Relaxed structures: Mg2CuAs2O8

One point defect at a time was put into Mg2CuAs2O8: O vacancy (site 4 of 4); Mg vacancy; He interstitial. The perfect cell has 26 atoms. Its lattice was held, and the atoms relaxed.

Mg2CuAs2O8 (P-1), spin-polarized, relaxed in r2SCAN:
{"group": "P-1", "cell": {"a": 5.061, "b": 5.333, "c": 6.62, "alpha": 69.38, "beta": 87.12, "gamma": 68.81}, "sites": [["As", "2i", 0.3658, 0.3594, 0.7744], ["Cu", "1a", 0, 0, 0], ["Mg", "2i", 0.2727, 0.2319, 0.3128], ["O", "2i", 0.136, 0.6929, 0.6533], ["O", "2i", 0.2358, 0.2055, 0.0103], ["O", "2i", 0.3139, 0.6295, 0.1664], ["O", "2i", 0.4073, 0.1576, 0.6199]]}

A neutral O vacancy (site 4 of 4) in Mg2CuAs2O8 (P-1), 26-atom cell, spin-polarized, relaxed in r2SCAN:
25
Lattice="-3.1417 4.9664 -0.002 -1.5402 -2.5695 6.1988 5.4387 2.4157 6.1144" pbc="T T T"
O -2.19 3.575 1.128
O 0.146 2.589 2.326
O -2.501 2.276 3.82
O 0.265 0.081 4.071
Mg -1.699 0.462 4.302
Mg 0.53 5.257 4.254
As 2.854 3.389 4.565
As -2.277 3.66 4.751
O -0.616 3.844 5.127
O 3.841 1.311 6.012
O 1.943 3.452 6.116
O -1.238 1.383 6.191
Cu 0.368 2.421 6.155
O -3.105 3.43 6.237
O 1.326 0.991 7.197
As 2.999 1.187 7.504
As -2.082 1.276 7.672
Mg 0.364 -0.605 7.964
Mg 2.314 4.3 7.987
O 0.396 4.785 8.277
O 3.3 2.576 8.404
O -1.889 2.696 8.613
O 0.866 2.356 10.146
O 2.961 1.223 11.312
Cu 0.746 4.791 12.281

A neutral O vacancy (site 4 of 4) in Mg2CuAs2O8 (P-1), 26-atom cell, spin-polarized, relaxed in PBEsol:
25
Lattice="-3.1391 4.9785 0.0117 -1.5513 -2.5665 6.219 5.4369 2.4403 6.1355" pbc="T T T"
O -2.198 3.594 1.143
O 0.155 2.635 2.367
O -2.512 2.27 3.838
O 0.25 0.076 4.082
Mg -1.718 0.457 4.325
Mg 0.551 5.25 4.283
As 2.863 3.378 4.588
As -2.285 3.66 4.778
O -0.614 3.855 5.165
O 3.843 1.338 6.015
O 1.927 3.476 6.142
O -1.242 1.396 6.215
Cu 0.357 2.439 6.178
O -3.109 3.429 6.284
O 1.306 1.025 7.207
As 2.989 1.232 7.522
As -2.091 1.319 7.711
Mg 0.348 -0.573 7.979
Mg 2.299 4.342 8.015
O 0.378 4.834 8.323
O 3.302 2.626 8.428
O -1.9 2.746 8.665
O 0.882 2.359 10.171
O 2.961 1.239 11.37
Cu 0.741 4.824 12.345

A neutral O vacancy (site 4 of 4) in Mg2CuAs2O8 (P-1), 26-atom cell, spin-polarized, relaxed in HSE06:
25
Lattice="-3.1363 4.9751 -0.0004 -1.5938 -2.6075 6.2611 5.421 2.4167 6.11" pbc="T T T"
O -2.17 3.586 1.131
O 0.177 2.624 2.304
O -2.514 2.248 3.856
O 0.204 0.027 4.122
Mg -1.753 0.418 4.348
Mg 0.483 5.241 4.279
As 2.832 3.395 4.583
As -2.313 3.625 4.793
O -0.657 3.826 5.151
O 3.805 1.318 6.029
O 1.927 3.431 6.129
Cu 0.341 2.41 6.187
O -1.278 1.382 6.254
O -3.14 3.393 6.275
O 1.303 0.969 7.222
As 2.97 1.178 7.518
As -2.122 1.266 7.727
Mg 0.331 -0.617 7.987
Mg 2.312 4.308 7.991
O 0.397 4.792 8.274
O 3.238 2.557 8.434
O -1.959 2.679 8.676
O 0.764 2.316 10.243
O 2.885 1.189 11.369
Cu 0.679 4.758 12.334

A neutral Mg vacancy in Mg2CuAs2O8 (P-1), 26-atom cell, spin-polarized, relaxed in r2SCAN:
25
Lattice="-3.1417 4.9664 -0.002 -1.5402 -2.5695 6.1988 5.4387 2.4157 6.1144" pbc="T T T"
O -2.279 3.77 0.934
O -0.73 2.051 1.738
O 2.579 2.315 3.791
O -2.438 2.248 3.908
O 0.43 0.007 4.063
Mg 0.381 5.573 4.134
Mg -1.49 0.49 4.227
As 2.837 3.654 4.713
As -2.216 3.612 4.865
O -0.533 3.802 5.277
O -1.116 1.346 6.123
O 3.905 1.524 6.094
Cu 0.417 2.43 6.194
O 1.931 3.486 6.219
Cu -1.545 -2.423 6.257
O -3.121 3.466 6.309
O 1.36 1.037 6.945
As -2.096 1.087 7.543
As 2.978 1.176 7.526
Mg 2.485 4.362 8.063
O 0.474 4.774 8.201
O -1.54 2.143 8.649
O 3.072 2.469 8.584
O 0.781 2.545 10.334
O 2.991 1.295 11.298

A neutral Mg vacancy in Mg2CuAs2O8 (P-1), 26-atom cell, spin-polarized, relaxed in PBEsol:
25
Lattice="-3.1391 4.9785 0.0117 -1.5513 -2.5665 6.219 5.4369 2.4403 6.1355" pbc="T T T"
O -2.292 3.781 0.942
O -0.739 2.079 1.754
O 2.575 2.313 3.804
O -2.453 2.242 3.932
O 0.427 0.002 4.074
Mg 0.373 5.575 4.18
Mg -1.496 0.489 4.253
As 2.838 3.652 4.741
As -2.224 3.61 4.899
O -0.529 3.821 5.305
O -1.117 1.366 6.14
O 3.897 1.565 6.098
Cu 0.411 2.448 6.219
Cu -1.557 -2.418 6.271
O 1.919 3.507 6.257
O -3.121 3.472 6.364
O 1.35 1.051 6.964
As -2.107 1.128 7.573
As 2.974 1.218 7.551
Mg 2.483 4.409 8.093
O 0.477 4.823 8.246
O 3.068 2.517 8.618
O -1.531 2.192 8.675
O 0.772 2.556 10.376
O 2.992 1.324 11.345

A neutral He interstitial in Mg2CuAs2O8 (P-1), 26-atom cell, spin-polarized, relaxed in r2SCAN:
27
Lattice="-3.1417 4.9664 -0.002 -1.5402 -2.5695 6.1988 5.4387 2.4157 6.1144" pbc="T T T"
O -2.215 3.46 1.023
O 0.025 2.314 2.147
O -2.468 2.236 3.839
O 2.58 2.258 3.802
O 0.317 0.014 4.073
Mg -1.612 0.442 4.261
Mg 0.315 5.43 4.252
As -2.241 3.602 4.793
As 2.821 3.608 4.786
O -0.57 3.778 5.125
O -1.244 1.29 6.122
O 3.834 1.328 6.093
Cu 0.38 2.272 6.051
Cu 2.294 7.315 6.109
O 1.938 3.358 6.228
O -3.099 3.376 6.256
O 1.342 0.818 7.108
As -2.099 1.102 7.593
As 2.961 1.143 7.55
Mg 0.385 -0.722 8.109
Mg 2.299 4.301 8.07
He 0.389 2.625 8.162
O 0.443 4.832 8.385
O 3.124 2.525 8.5
O -1.915 2.467 8.565
O 0.711 2.448 10.33
O 2.947 1.231 11.32

A neutral He interstitial in Mg2CuAs2O8 (P-1), 26-atom cell, spin-polarized, relaxed in PBEsol:
27
Lattice="-3.1391 4.9785 0.0117 -1.5513 -2.5665 6.219 5.4369 2.4403 6.1355" pbc="T T T"
O -2.226 3.479 1.025
O 0.018 2.335 2.164
O 2.581 2.256 3.814
O -2.477 2.233 3.858
O 0.318 0.012 4.082
Mg -1.615 0.44 4.283
Mg 0.318 5.441 4.282
As -2.244 3.602 4.823
As 2.824 3.608 4.811
O -0.562 3.788 5.162
O -1.248 1.311 6.137
O 3.835 1.357 6.102
Cu 0.372 2.292 6.084
Cu 2.296 7.353 6.145
O -3.107 3.386 6.301
O 1.933 3.366 6.267
O 1.321 0.847 7.122
As -2.111 1.135 7.622
As 2.95 1.188 7.571
Mg 0.371 -0.697 8.134
Mg 2.289 4.346 8.1
He 0.388 2.668 8.213
O 0.427 4.876 8.426
O 3.119 2.571 8.535
O -1.923 2.503 8.607
O 0.707 2.462 10.372
O 2.949 1.25 11.371

A neutral He interstitial in Mg2CuAs2O8 (P-1), 26-atom cell, spin-polarized, relaxed in HSE06:
27
Lattice="-3.1363 4.9751 -0.0004 -1.5938 -2.6075 6.2611 5.421 2.4167 6.11" pbc="T T T"
O -2.199 3.466 1.023
O 0.056 2.343 2.121
O 2.582 2.245 3.801
O -2.484 2.213 3.876
O 0.256 -0.031 4.129
Mg -1.67 0.401 4.315
Mg 0.274 5.408 4.272
As -2.28 3.572 4.838
As 2.797 3.59 4.79
O -0.616 3.763 5.159
O 3.802 1.336 6.111
Cu 0.346 2.262 6.093
Cu 2.28 7.325 6.106
O -1.289 1.283 6.18
O 1.921 3.338 6.23
O -3.134 3.341 6.295
O 1.318 0.813 7.152
As -2.143 1.085 7.643
As 2.936 1.144 7.566
Mg 0.359 -0.735 8.148
Mg 2.297 4.309 8.076
He 0.327 2.63 8.22
O 0.446 4.847 8.384
O 3.082 2.517 8.524
O -1.986 2.44 8.625
O 0.609 2.377 10.398
O 2.863 1.194 11.373
